Relaxed structures: AgInS2

In AgInS2, every In atom was replaced by Al or Ga. Each began in the structure of AgInS2, and the atoms and the lattice relaxed within its symmetry.

AgGaS2 (Amm2), unstable to distortion according to a learned potential, relaxed in r2SCAN (VASP):
{"group": "Amm2", "cell": {"a": 8.052, "b": 7.689, "c": 11.175}, "sites": [["Ag", "4c", 0.2876, 0, 0.0298], ["Ag", "4e", 0.5, 0.2032, 0.7667], ["Ga", "4c", 0.255, 0, 0.4812], ["Ga", "4d", 0, 0.2358, 0.2632], ["S", "2a", 0, 0, 0.143], ["S", "2a", 0, 0, 0.6353], ["S", "2b", 0.5, 0, 0.1762], ["S", "2b", 0.5, 0, 0.5882], ["S", "8f", 0.2265, 0.2443, 0.8849]]}

AgGaS2 (Amm2), unstable to distortion according to a learned potential, relaxed in PBEsol (VASP):
{"group": "Amm2", "cell": {"a": 7.882, "b": 7.764, "c": 11.178}, "sites": [["Ag", "4c", 0.2576, 0, 0.0167], ["Ag", "4e", 0.5, 0.2396, 0.7593], ["Ga", "4c", 0.2524, 0, 0.496], ["Ga", "4d", 0, 0.2302, 0.2693], ["S", "2a", 0, 0, 0.1457], ["S", "2a", 0, 0, 0.6421], ["S", "2b", 0.5, 0, 0.1416], ["S", "2b", 0.5, 0, 0.6085], ["S", "8f", 0.2361, 0.2471, 0.3858]]}

AgGaS2 (Amm2), held on the lattice of AgInS2, relaxed in r2SCAN (VASP):
{"group": "Amm2", "cell": {"a": 8.305, "b": 8.224, "c": 11.616}, "sites": [["Ag", "4c", 0.2543, 0, 0.0156], ["Ag", "4e", 0.5, 0.2442, 0.252], ["Ga", "4c", 0.254, 0, 0.4953], ["Ga", "4d", 0, 0.2219, 0.2759], ["S", "2a", 0, 0, 0.1544], ["S", "2a", 0, 0, 0.6464], ["S", "2b", 0.5, 0, 0.1305], ["S", "2b", 0.5, 0, 0.6014], ["S", "8f", 0.2297, 0.2379, 0.3884]]}

AgGaS2 (Amm2), held on the lattice of AgInS2, relaxed in PBEsol (VASP):
{"group": "Amm2", "cell": {"a": 8.203, "b": 8.147, "c": 11.52}, "sites": [["Ag", "4c", 0.2518, 0, 0.0148], ["Ag", "4e", 0.5, 0.2428, 0.2522], ["Ga", "4c", 0.2535, 0, 0.4981], ["Ga", "4d", 0, 0.2243, 0.2747], ["S", "2a", 0, 0, 0.151], ["S", "2a", 0, 0, 0.6448], ["S", "2b", 0.5, 0, 0.129], ["S", "2b", 0.5, 0, 0.6094], ["S", "8f", 0.2347, 0.241, 0.3875]]}
